HfZrGe2S8 (P2)

This crystal was built from ZrTiO4 (P2/c; itself made from TiO2 by substitution) by replacing 50% of the Zr by Hf in an ordered pattern, then replacing Ti by Ge, then replacing O by S.

We optimised the atoms and lattice with plane-wave PBE in VASP, keeping the symmetry. We then ran the hybrid HSE06@PBE (GPAW) on the result. For comparison we relaxed it with the machine-learned potential MACE-MPA-0.

Computing times, on virtual CPUs of a shared server
Method | k-points | One run
PBE (VASP) | 4×4×4 | not given
MS2 (VASP) | 4×4×4 | not given
HSE06@PBE (GPAW) | 3×2×2 | 2.3 min on 4 CPUs
MACE-MPA-0 | n/a | under 1 s on 1 CPU
One run is the wall time to compute the 12-atom cell from scratch, at fixed geometry with those k-points, plus any analysis of its bands, orbitals and charges, which differs between methods.

An atom moved by 0.9 Å as the cell relaxed, so its bonds may not be those that it was built with. The cell's proportions changed by 40% as it relaxed. A machine-learned potential finds that this structure, once disturbed, distorts and gains at least 26 meV per atom. The formation energy's elemental references include the S8 molecule.

Method | Band gap (eV) | Formation energy (eV/atom) | Volume per atom (Å³) | Bulk modulus (GPa)
PBE | 1.19 | −0.740 | 26.21 | n/a
HSE06@PBE | 2.12 | n/a | n/a | n/a
MACE-MPA-0 | n/a | −0.764 | 28.15 | 19

In PBE the gap is direct; the valence edge is mainly S p; the conduction edge is mainly Ge s and S p. Local-orbital PBEsol in the program SIESTA disagrees on the volume per atom, giving 23.16 Å³.

At 0 K, MACE-MPA-0 finds no imaginary vibration in a supercell of 24 atoms.

The crystal is monoclinic, P2 (No. 3), with a = 6.333 Å, b = 7.864 Å, c = 6.546 Å, β = 105.3°. Its sites are S 2e (0.251, 0.638, 0.288), 2e (0.198, 0.866, 0.799), 2e (0.302, 0.133, 0.201), 2e (0.245, 0.364, 0.714); Ge 1a (0, 0.994, 0), 1c (1/2, 0.005, 0); Hf 1b (0, 0.563, 1/2); Zr 1d (1/2, 0.436, 1/2).